Relaxed structures: TaMoC2

In TaMoC2, every Mo atom was replaced by Cr, Nb or W. Each began in the structure of TaMoC2, and the atoms and the lattice relaxed within its symmetry.

TaNbC2 (R-3m), held on the lattice of TaMoC2, relaxed in PBEsol (VASP):
{"group": "R-3m", "cell": {"a": 3.109, "c": 15.156}, "sites": [["C", "6c", 0, 0, 0.2491], ["Nb", "3a", 0, 0, 0], ["Ta", "3b", 0, 0, 0.5]]}
